Relaxed structures: HfZrSe2Te2

In HfZrSe2Te2, one Hf atom in 4 was replaced by Ti, Nb or In. All runs used one cell of 24 atoms, in which the atoms and the lattice relaxed.

Ti substituting for Hf in HfZrSe2Te2 (P-3m1), 1 in 4, relaxed in r2SCAN+D3(BJ) (VASP):
{"group": "P-3m1", "cell": {"a": 7.676, "c": 12.945}, "sites": [["Hf", "3f", 0, 0.5, 0.5], ["Se", "2d", "1/3", "2/3", 0.8802], ["Se", "6i", 0.1667, 0.3333, 0.1195], ["Te", "2d", "1/3", "2/3", 0.3608], ["Te", "6i", 0.163, 0.326, 0.636], ["Ti", "1b", 0, 0, 0.5], ["Zr", "1a", 0, 0, 0], ["Zr", "3e", 0, 0.5, 0]]}

Ti substituting for Hf in HfZrSe2Te2 (P-3m1), 1 in 4, relaxed in rev-vdW-DF2 (VASP):
{"group": "P-3m1", "cell": {"a": 7.613, "c": 12.878}, "sites": [["Hf", "3f", 0, 0.5, 0.5], ["Se", "2d", "1/3", "2/3", 0.8768], ["Se", "6i", 0.1666, 0.3333, 0.1228], ["Te", "2d", "1/3", "2/3", 0.3571], ["Te", "6i", 0.1628, 0.3256, 0.6395], ["Ti", "1b", 0, 0, 0.5], ["Zr", "1a", 0, 0, 0], ["Zr", "3e", 0, 0.5, 0]]}

Nb substituting for Hf in HfZrSe2Te2 (P-3m1), 1 in 4, relaxed in r2SCAN+D3(BJ) (VASP):
{"group": "P-3m1", "cell": {"a": 7.646, "c": 12.982}, "sites": [["Hf", "3f", 0, 0.5, 0.5], ["Nb", "1b", 0, 0, 0.5], ["Se", "2d", "1/3", "2/3", 0.8801], ["Se", "6i", 0.1666, 0.3333, 0.1197], ["Te", "2d", "1/3", "2/3", 0.3606], ["Te", "6i", 0.1647, 0.3294, 0.638], ["Zr", "1a", 0, 0, 0], ["Zr", "3e", 0, 0.5, 0]]}

Nb substituting for Hf in HfZrSe2Te2 (P-3m1), 1 in 4, relaxed in rev-vdW-DF2 (VASP):
{"group": "P-3m1", "cell": {"a": 7.58, "c": 12.913}, "sites": [["Hf", "3f", 0, 0.5, 0.5], ["Nb", "1b", 0, 0, 0.5], ["Se", "2d", "1/3", "2/3", 0.8766], ["Se", "6i", 0.1666, 0.3332, 0.1232], ["Te", "2d", "1/3", "2/3", 0.3569], ["Te", "6i", 0.1645, 0.329, 0.6417], ["Zr", "1a", 0, 0, 0], ["Zr", "3e", 0, 0.5, 0]]}

In substituting for Hf in HfZrSe2Te2 (P-3m1), 1 in 4, relaxed in r2SCAN+D3(BJ) (VASP):
{"group": "P-3m1", "cell": {"a": 7.76, "c": 13.061}, "sites": [["Hf", "3f", 0, 0.5, 0.5], ["In", "1b", 0, 0, 0.5], ["Se", "2d", "1/3", "2/3", 0.8832], ["Se", "6i", "1/6", "1/3", 0.1169], ["Te", "2d", "1/3", "2/3", 0.3626], ["Te", "6i", 0.1723, 0.3446, 0.6387], ["Zr", "1a", 0, 0, 0], ["Zr", "3e", 0, 0.5, 0]]}

In substituting for Hf in HfZrSe2Te2 (P-3m1), 1 in 4, relaxed in rev-vdW-DF2 (VASP):
{"group": "P-3m1", "cell": {"a": 7.72, "c": 12.987}, "sites": [["Hf", "3f", 0, 0.5, 0.5], ["In", "1b", 0, 0, 0.5], ["Se", "2d", "1/3", "2/3", 0.8802], ["Se", "6i", 0.1667, 0.3333, 0.1198], ["Te", "2d", "1/3", "2/3", 0.3595], ["Te", "6i", 0.1735, 0.347, 0.6422], ["Zr", "1a", 0, 0, 0], ["Zr", "3e", 0, 0.5, 0]]}
